Relaxed structures: VNbCN

Biaxial strain was applied to VNbCN in the (11-20) plane. Positive strain is tensile. The atoms and the rest of the lattice relaxed, so that the only stress is the imposed one.

VNbCN (P3m1), -1.5% biaxial strain in the (11-20) plane, relaxed in PBE (Quantum ESPRESSO):
{"group": "Cm", "cell": {"a": 5.029, "b": 2.976, "c": 5.19, "beta": 90.0}, "sites": [["C", "2a", 0.4999, 0.5, 0.5152], ["N", "2a", 0.4992, 0.5, 0.9863], ["Nb", "2a", 0.3349, 0, 0.2545], ["V", "2a", 0.1661, 0.5, 0.7439]]}

VNbCN (P3m1), +1.5% biaxial strain in the (11-20) plane, relaxed in PBE (Quantum ESPRESSO):
{"group": "Cm", "cell": {"a": 5.182, "b": 2.922, "c": 5.349, "beta": 90.0}, "sites": [["C", "2a", 0.4999, 0.5, 0.485], ["N", "2a", 0.4988, 0.5, 0.0126], ["Nb", "2a", 0.1677, 0.5, 0.7448], ["V", "2a", 0.3335, 0, 0.2575]]}

VNbCN (P3m1), +3% biaxial strain in the (11-20) plane, relaxed in PBE (Quantum ESPRESSO):
{"group": "Cm", "cell": {"a": 5.259, "b": 2.898, "c": 5.428, "beta": 90.0}, "sites": [["C", "2a", 0, 0, 0.4851], ["N", "2a", 0.4972, 0.5, 0.0119], ["Nb", "2a", 0.1681, 0.5, 0.7446], ["V", "2a", 0.3347, 0, 0.2584]]}

VNbCN (P3m1), +3% biaxial strain in the (11-20) plane, other dimensions held, relaxed in PBE (Quantum ESPRESSO):
{"group": "Cm", "cell": {"a": 5.259, "b": 2.948, "c": 5.428, "beta": 90.0}, "sites": [["C", "2a", 0, 0, 0.4856], ["N", "2a", 0.4981, 0.5, 0.0113], ["Nb", "2a", 0.167, 0.5, 0.7443], ["V", "2a", 0.3349, 0, 0.2587]]}
